Tetragonal Cs4Rb4Te3Se from first principles

Cs4Rb4Te3Se was modelled from CsRbTe (P4/nmm) by replacing 25% of the Te by Se in an ordered pattern.

How was it computed?
Structure relaxed by r2SCAN in the program VASP. Also run on that structure: G0W0@HSE06 (VASP). Relaxed separately: PBEsol (GPAW).

Computing times, on virtual CPUs of a shared AMD EPYC server
Method | k-points | One run
r2SCAN (VASP) | 3×3×3 | not given
PBEsol (GPAW) | 3×3×3 | 4 min on 2 CPUs
HSE06 (VASP) | 2×2×2 | not given
G0W0@HSE06 (VASP) | 1×1×1 | not given
evGW0@r2SCAN (VASP) | 1×1×1 | not given
One run is the wall time to compute the 12-atom cell from scratch, at fixed geometry with those k-points, plus any analysis of its bands, orbitals and charges, which differs between methods.

The G0W0@HSE06 gap is rough, as its basis and k-mesh aren't fully converged. Spin-orbit coupling is left out of the properties listed below, though the crystal holds Te.

Where are the atoms?
The crystal is tetragonal (I4mm). Its primitive cell in POSCAR format:
Cs4Rb4Te3Se
1.0
-6.1033 6.1033 0
-6.1033 -6.1033 0
6.1033 0 8.6306
Rb Se Te Cs
4 1 3 4
Direct
0.2396 0.2396 0.4938
0.7542 0.7542 0.4938
0.2396 0.7542 0.4938
0.7542 0.2396 0.4938
0.8819 0.8819 0.2638
0.3819 0.3819 0.2638
0.6178 0.1178 0.7356
0.1178 0.6178 0.7356
0.9961 0.9961 0.0065
0.5104 0.5104 0.0065
0.9961 0.5104 0.0065
0.5104 0.9961 0.0065

What does the calculation predict?
Method | Band gap (eV) | Formation energy (eV/atom) | Volume per atom (Å³) | Bulk modulus (GPa)
r2SCAN | 2.20 | −1.232 | 53.58 | 12
G0W0@HSE06 | 3.36 | n/a | n/a | n/a
PBEsol | 1.87 | −1.018 | 50.87 | 13

In r2SCAN the gap is direct in this ordered cell; the valence edge is mainly Te p and Se p; the conduction edge is mainly Te s, Cs s and Rb s. The self-consistent evGW0@r2SCAN in the program VASP gives a band gap of 3.24 eV.

What is known of its stability?
At 0 K, PBEsol finds no imaginary vibration at the zone centre. Its r2SCAN energy of mixing from CsRbTe and CsRbSe in the P4/nmm structure is +4 meV/atom.